Relaxed structures: Ti2Co3Ag2

In Ti2Co3Ag2, every Ti atom was replaced by Nb, Mo or Ta. Each began in the structure of Ti2Co3Ag2, and the atoms and the lattice relaxed within its symmetry.

Nb2Co3Ag2 (R3m), spin-polarized, unstable to distortion according to a learned potential, relaxed in PBEsol:
{"group": "R3m", "cell": {"a": 2.737, "c": 46.324}, "sites": [["Ag", "3a", 0, 0, 0.4268], ["Ag", "3a", 0, 0, 0.8544], ["Co", "3a", 0, 0, 0.1404], ["Co", "3a", 0, 0, 0.2885], ["Co", "3a", 0, 0, 0.7124], ["Nb", "3a", 0, 0, 0.0015], ["Nb", "3a", 0, 0, 0.576]]}

Mo2Co3Ag2 (R3m), spin-polarized, relaxed in PBEsol:
{"group": "R3m", "cell": {"a": 2.678, "c": 46.206}, "sites": [["Ag", "3a", 0, 0, 0.1442], ["Ag", "3a", 0, 0, 0.5735], ["Co", "3a", 0, 0, 0.2888], ["Co", "3a", 0, 0, 0.7124], ["Co", "3a", 0, 0, 0.8589], ["Mo", "3a", 0, 0, 0.4232], ["Mo", "3a", 0, 0, 0.999]]}

Ta2Co3Ag2 (R3m), spin-polarized, unstable to distortion according to a learned potential, relaxed in PBEsol:
{"group": "R3m", "cell": {"a": 2.777, "c": 45.57}, "sites": [["Ag", "3a", 0, 0, 0.4265], ["Ag", "3a", 0, 0, 0.8546], ["Co", "3a", 0, 0, 0.1404], ["Co", "3a", 0, 0, 0.2893], ["Co", "3a", 0, 0, 0.7115], ["Ta", "3a", 0, 0, 0.0014], ["Ta", "3a", 0, 0, 0.5763]]}

Mo2Co3Ag2 (R3m), held on the lattice of Ti2Co3Ag2, spin-polarized, relaxed in r2SCAN:
{"group": "R3m", "cell": {"a": 2.775, "c": 45.579}, "sites": [["Ag", "3a", 0, 0, 0.1444], ["Ag", "3a", 0, 0, 0.5734], ["Co", "3a", 0, 0, 0.2883], ["Co", "3a", 0, 0, 0.7119], ["Co", "3a", 0, 0, 0.859], ["Mo", "3a", 0, 0, 0.4242], ["Mo", "3a", 0, 0, 0.9989]]}

Mo2Co3Ag2 (R3m), held on the lattice of Ti2Co3Ag2, spin-polarized, relaxed in PBEsol:
{"group": "R3m", "cell": {"a": 2.763, "c": 43.837}, "sites": [["Ag", "3a", 0, 0, 0.4268], ["Ag", "3a", 0, 0, 0.8554], ["Co", "3a", 0, 0, 0.141], ["Co", "3a", 0, 0, 0.2876], ["Co", "3a", 0, 0, 0.7115], ["Mo", "3a", 0, 0, 0.0012], ["Mo", "3a", 0, 0, 0.5765]]}
